Relaxed structures: CdHgSTe

Superlattices of CdHgSTe and ZnHgSTe were built with (0001) interfaces. Each has n planes of Cd and then n of Zn, and n was varied. Indices refer to the conventional cell of the ordered crystal (P3m1). Each stands free: its atoms and lattice relaxed, so the two kinds of layer share one in-plane lattice. The two pure crystals are given unstrained, in the same structure.

CdHgSTe (P3m1), relaxed in LDA (Quantum ESPRESSO):
{"group": "P3m1", "cell": {"a": 4.321, "c": 7.101}, "sites": [["Cd", "1a", 0, 0, 0.5267], ["Hg", "1c", "2/3", "1/3", 0.9767], ["S", "1a", 0, 0, 0.8771], ["Te", "1c", "2/3", "1/3", 0.3695]]}

ZnCdHg2S2Te2 (P3m1), 2 + 2 superlattice, relaxed in LDA (Quantum ESPRESSO):
{"group": "P3m1", "cell": {"a": 4.243, "c": 27.903}, "sites": [["Cd", "1a", 0, 0, 0.6282], ["Cd", "1a", 0, 0, 0.8868], ["Hg", "1c", "2/3", "1/3", 0.0036], ["Hg", "1c", "2/3", "1/3", 0.2451], ["Hg", "1c", "2/3", "1/3", 0.486], ["Hg", "1c", "2/3", "1/3", 0.7445], ["S", "1a", 0, 0, 0.2169], ["S", "1a", 0, 0, 0.4584], ["S", "1a", 0, 0, 0.717], ["S", "1a", 0, 0, 0.9754], ["Te", "1c", "2/3", "1/3", 0.1032], ["Te", "1c", "2/3", "1/3", 0.3446], ["Te", "1c", "2/3", "1/3", 0.5856], ["Te", "1c", "2/3", "1/3", 0.844], ["Zn", "1a", 0, 0, 0.1348], ["Zn", "1a", 0, 0, 0.3761]]}

ZnHgSTe (P3m1), relaxed in LDA (Quantum ESPRESSO):
{"group": "P3m1", "cell": {"a": 4.175, "c": 6.816}, "sites": [["Hg", "1c", "2/3", "1/3", 0.9816], ["S", "1a", 0, 0, 0.8581], ["Te", "1c", "2/3", "1/3", 0.3873], ["Zn", "1a", 0, 0, 0.523]]}
